Relaxed structures: Rh2Ni5Al7

One point defect at a time was put into Rh2Ni5Al7: Al vacancy (site 1 of 4); Ni-on-Al antisite (site 4 of 4); Rh-on-Al antisite (site 4 of 4). The perfect cell has 28 atoms. Its lattice was held, and the atoms relaxed.

A neutral Al vacancy (site 1 of 4) in Rh2Ni5Al7 (P2/m), 28-atom cell, relaxed in r2SCAN:
27
Lattice="0 -5.7718 0 6.5451 0 0.0476 -1.2424 2.8859 9.0471" pbc="T T T"
Al 3.278 -4.329 0.044
Al 3.291 -1.443 0.077
Ni 1.312 -2.887 0.647
Ni 1.312 0.001 0.647
Al 5.923 -4.329 1.337
Al 5.926 -1.443 1.322
Rh 3.944 -2.893 2.03
Rh 3.944 0.008 2.03
Al 1.936 -4.329 2.621
Al 1.917 -1.443 2.615
Ni 0 -2.891 3.216
Ni 0 0.005 3.216
Al 4.627 -1.443 3.976
Ni 2.645 -2.891 4.541
Ni 2.645 0.005 4.541
Al 0.687 -1.443 5.109
Al 0.649 1.443 5.102
Ni 5.307 -2.882 5.867
Ni 5.307 -0.004 5.867
Al 3.398 1.443 6.426
Al 3.381 -1.443 6.458
Rh 1.374 -2.89 7.103
Rh 1.374 0.004 7.103
Al -0.644 -1.443 7.758
Al -0.644 1.443 7.767
Ni 3.979 -2.884 8.432
Ni 3.979 -0.002 8.432

A neutral Al vacancy (site 1 of 4) in Rh2Ni5Al7 (P2/m), 28-atom cell, relaxed in PBEsol:
27
Lattice="0 -5.7656 0 6.5405 0 0.0487 -1.2398 2.8828 9.0376" pbc="T T T"
Al 3.276 -4.324 0.044
Al 3.289 -1.441 0.076
Ni 1.312 -2.885 0.646
Ni 1.312 0.002 0.646
Al 5.916 -4.324 1.34
Al 5.92 -1.441 1.321
Rh 3.939 -2.891 2.032
Rh 3.939 0.008 2.032
Al 1.935 -4.324 2.622
Al 1.912 -1.441 2.613
Ni -0.01 -2.89 3.214
Ni -0.01 0.007 3.214
Al 4.623 -1.441 3.975
Ni 2.647 -2.89 4.535
Ni 2.647 0.007 4.535
Al 0.693 -1.441 5.102
Al 0.645 1.441 5.095
Ni 5.31 -2.877 5.864
Ni 5.31 -0.006 5.864
Al 3.403 1.441 6.411
Al 3.38 -1.441 6.453
Rh 1.378 -2.888 7.094
Rh 1.378 0.005 7.094
Al -0.639 -1.441 7.752
Al -0.64 1.441 7.76
Ni 3.976 -2.881 8.424
Ni 3.976 -0.002 8.424

A neutral Ni-on-Al antisite (site 4 of 4) in Rh2Ni5Al7 (P2/m), 28-atom cell, relaxed in r2SCAN:
{"group": "C2/m", "cell": {"a": 18.264, "b": 5.772, "c": 6.545, "beta": 97.4}, "sites": [["Al", "2d", 0, 0.5, 0.5], ["Al", "4i", 0.0693, 0, 0.9304], ["Al", "4i", 0.0698, 0.5, 0.9369], ["Al", "4i", 0.1417, 0, 0.3513], ["Al", "4i", 0.1432, 0.5, 0.3495], ["Al", "4i", 0.218, 0.5, 0.7904], ["Al", "4i", 0.2185, 0, 0.791], ["Ni", "2c", 0, 0, 0.5], ["Ni", "4f", 0.25, 0.25, 0.5], ["Ni", "8j", 0.0351, 0.2479, 0.2168], ["Ni", "8j", 0.1764, 0.2483, 0.0685], ["Rh", "8j", 0.1098, 0.2502, 0.6456]]}

A neutral Ni-on-Al antisite (site 4 of 4) in Rh2Ni5Al7 (P2/m), 28-atom cell, relaxed in PBEsol:
{"group": "C2/m", "cell": {"a": 18.245, "b": 5.766, "c": 6.541, "beta": 97.38}, "sites": [["Al", "2d", 0, 0.5, 0.5], ["Al", "4i", 0.069, 0, 0.9297], ["Al", "4i", 0.0698, 0.5, 0.9371], ["Al", "4i", 0.1414, 0, 0.3517], ["Al", "4i", 0.1433, 0.5, 0.3497], ["Al", "4i", 0.2181, 0.5, 0.7905], ["Al", "4i", 0.2186, 0, 0.791], ["Ni", "2c", 0, 0, 0.5], ["Ni", "4f", 0.25, 0.25, 0.5], ["Ni", "8j", 0.0351, 0.248, 0.2176], ["Ni", "8j", 0.1762, 0.2479, 0.0682], ["Rh", "8j", 0.1098, 0.2503, 0.646]]}

A neutral Rh-on-Al antisite (site 4 of 4) in Rh2Ni5Al7 (P2/m), 28-atom cell, relaxed in r2SCAN:
{"group": "C2/m", "cell": {"a": 18.264, "b": 5.772, "c": 6.545, "beta": 97.4}, "sites": [["Al", "2d", 0, 0.5, 0.5], ["Al", "4i", 0.0688, 0, 0.9256], ["Al", "4i", 0.0706, 0.5, 0.9341], ["Al", "4i", 0.1406, 0, 0.3503], ["Al", "4i", 0.1436, 0.5, 0.3484], ["Al", "4i", 0.2196, 0, 0.7918], ["Al", "4i", 0.2202, 0.5, 0.7926], ["Ni", "4f", 0.25, 0.25, 0.5], ["Ni", "8j", 0.0359, 0.254, 0.2097], ["Ni", "8j", 0.1764, 0.2473, 0.0684], ["Rh", "2c", 0, 0, 0.5], ["Rh", "8j", 0.1135, 0.2531, 0.6483]]}

A neutral Rh-on-Al antisite (site 4 of 4) in Rh2Ni5Al7 (P2/m), 28-atom cell, relaxed in PBEsol:
{"group": "C2/m", "cell": {"a": 18.245, "b": 5.766, "c": 6.541, "beta": 97.38}, "sites": [["Al", "2d", 0, 0.5, 0.5], ["Al", "4i", 0.0684, 0, 0.9243], ["Al", "4i", 0.0705, 0.5, 0.9338], ["Al", "4i", 0.1403, 0, 0.3503], ["Al", "4i", 0.1437, 0.5, 0.3482], ["Al", "4i", 0.2197, 0, 0.7917], ["Al", "4i", 0.2204, 0.5, 0.7926], ["Ni", "4f", 0.25, 0.25, 0.5], ["Ni", "8j", 0.036, 0.2542, 0.2102], ["Ni", "8j", 0.1761, 0.2469, 0.0676], ["Rh", "2c", 0, 0, 0.5], ["Rh", "8j", 0.1134, 0.2532, 0.648]]}
